Relaxed structures: Co2GeSi

Films of Co2GeSi with (100) faces were cut to different thicknesses. Each has the bulk's composition, and bare surfaces. The in-plane lattice was held at the bulk's, and all atoms relaxed.

The (100) surface of Co2GeSi (P21), 8.9 Å film, relaxed in PBEsol (VASP):
16
Lattice="4.4761 0 0 0 4.486 0 0 0 20.6396" pbc="T T F"
Ge 1.488 3.998 6.488
Co 0.664 1.758 6.717
Si 2.939 1.833 7.305
Co 3.796 3.994 7.47
Co 1.608 0.486 8.721
Si 0.741 2.684 8.781
Ge 3.788 0.481 9.584
Co 2.879 2.753 9.661
Co 0.641 1.857 10.978
Ge 1.55 4.13 11.056
Si 2.979 1.926 11.859
Co 3.846 4.124 11.919
Co 1.558 0.616 13.17
Si 0.701 2.777 13.335
Co 2.902 2.853 13.923
Ge 3.726 0.613 14.151

The (100) surface of Co2GeSi (P21), 17.9 Å film, relaxed in PBEsol (VASP):
32
Lattice="4.4761 0 0 0 4.486 0 0 0 29.5888" pbc="T T F"
Ge 1.48 4.002 6.493
Co 0.661 1.763 6.713
Si 2.937 1.832 7.304
Co 3.788 3.993 7.462
Co 1.604 0.486 8.722
Si 0.737 2.684 8.778
Ge 3.784 0.481 9.583
Co 2.877 2.757 9.667
Co 0.634 1.851 10.98
Ge 1.542 4.133 11.038
Si 2.956 1.922 11.855
Co 3.843 4.052 11.941
Co 1.603 0.598 13.174
Si 0.714 2.725 13.255
Ge 3.777 0.519 14.079
Co 2.87 2.802 14.14
Co 0.632 1.891 15.449
Ge 1.539 4.175 15.51
Si 2.952 1.969 16.334
Co 3.841 4.096 16.415
Co 1.605 0.642 17.648
Si 0.718 2.772 17.733
Ge 3.78 0.561 18.551
Co 2.873 2.842 18.609
Co 0.639 1.937 19.921
Ge 1.546 4.213 20.006
Si 2.975 2.01 20.811
Co 3.842 4.208 20.867
Co 1.55 0.701 22.127
Si 0.699 2.862 22.285
Co 2.899 2.931 22.876
Ge 3.718 0.692 23.096
